Monoclinic Zr2Ti2Si3GeTe4 from first principles

Zr2Ti2Si3GeTe4 was built from ZrTiGe2Te2 (P4mm) by replacing 75% of the Ge by Si in an ordered pattern, then rearranging the Ti and Zr atoms into a pattern of space group C2.

Method
We optimised the atoms and lattice with plane-wave PBEsol in our DFT code, keeping the symmetry. We then ran the hybrid HSE06 (our DFT code) on the result.

Computing times, on virtual CPUs of a shared AMD EPYC server
Method | k-points | One run
PBEsol (our DFT code) | 4×4×4 | 2.4 min on 2 CPUs
OFR2 (VASP) | 4×4×4 | not given
r2SCAN (GPAW) | 4×4×4 | not given
HSE06 (our DFT code) | 4×4×4 | 2.8 min on 12 CPUs
HSEsol (our DFT code) | 4×4×4 | 3.4 min on 12 CPUs
One run is the wall time to compute the 24-atom cell from scratch, at fixed geometry with those k-points, plus any analysis of its bands, orbitals and charges, which differs between methods.

HSE06 tends to make a metal's bands too wide and its moments too large, so a GGA is often nearer to measurement. The density of states is a broadened average over interpolated bands, and can be 20% or more from the value at the Fermi level itself. The k-mesh alone can make changes of about 3% in the density of states, so its trend here is hardly resolved.

Structure
data_Zr2Ti2Si3GeTe4
_symmetry_space_group_name_H-M 'C2'
_symmetry_Int_Tables_number 5
_cell_length_a 7.309
_cell_length_b 17.796
_cell_length_c 7.309
_cell_angle_alpha 90
_cell_angle_beta 90
_cell_angle_gamma 90
loop_
_atom_site_label
_atom_site_fract_x
_atom_site_fract_y
_atom_site_fract_z
Ti1 0.2516 0.2298 0.5026
Zr1 0.2493 0.7368 0.0024
Si1 0 0.1181 0
Si2 0 0.6185 0.5
Si3 0 0.1189 0.5
Si4 0 0.6173 0
Si5 0.2467 0.6182 0.2522
Ge1 0.2528 0.1182 0.2517
Ti2 0.0026 0.5064 0.2494
Zr2 0.4976 0.4997 0.2499
Te1 0.0012 0.2967 0.2644
Te2 0.4988 0.3028 0.2629
Te3 0.2357 0.4395 0.5013
Te4 0.263 0.9338 0.0012

Properties
Property | PBEsol | HSE06
Formation energy (eV/atom) | −0.775 | n/a
Volume per atom (Å³) | 19.81 | n/a
Density of states within 0.4 eV of E_F (states/eV per atom) | 0.27 | 0.16

It has no band gap in PBEsol, and the states at the Fermi level are mainly Ti d, Te p and Zr d. It has none in HSE06 or HSEsol either. The machine-learned potential PET-MAD-S 1.6 disagrees on the volume per atom, giving 21.88 Å³.

Stability
At 0 K, the machine-learned potential PET-MAD-S 1.6 finds no imaginary vibration at the zone centre.